Relaxed structures: LuAg

In LuAg, one Ag atom in 16 was replaced by Ni, Ga or Cd. All runs used one cell of 32 atoms, in which the atoms and the lattice relaxed.

Ni substituting for Ag in LuAg (Pm-3m), 1 in 16, relaxed in PBE (VASP):
{"group": "Fm-3m", "cell": {"a": 14.176}, "sites": [["Ag", "4b", 0, 0, 0.5], ["Ag", "8c", 0.25, 0.25, 0.25], ["Ag", "24d", 0, 0.25, 0.25], ["Ag", "24e", 0, 0, 0.2535], ["Lu", "32f", 0.1208, 0.1208, 0.1208], ["Lu", "32f", 0.1261, 0.1261, 0.3739], ["Ni", "4a", 0, 0, 0]]}

Ga substituting for Ag in LuAg (Pm-3m), 1 in 16, relaxed in PBE (VASP):
{"group": "Fm-3m", "cell": {"a": 14.231}, "sites": [["Ag", "4b", 0, 0, 0.5], ["Ag", "8c", 0.25, 0.25, 0.25], ["Ag", "24d", 0, 0.25, 0.25], ["Ag", "24e", 0, 0, 0.2501], ["Ga", "4a", 0, 0, 0], ["Lu", "32f", 0.1245, 0.1245, 0.1245], ["Lu", "32f", 0.1253, 0.1253, 0.3747]]}

Cd substituting for Ag in LuAg (Pm-3m), 1 in 16, relaxed in PBE (VASP):
{"group": "Fm-3m", "cell": {"a": 14.267}, "sites": [["Ag", "4b", 0, 0, 0.5], ["Ag", "8c", 0.25, 0.25, 0.25], ["Ag", "24d", 0, 0.25, 0.25], ["Ag", "24e", 0, 0, 0.2474], ["Cd", "4a", 0, 0, 0], ["Lu", "32f", 0.1245, 0.1245, 0.3755], ["Lu", "32f", 0.1268, 0.1268, 0.1268]]}
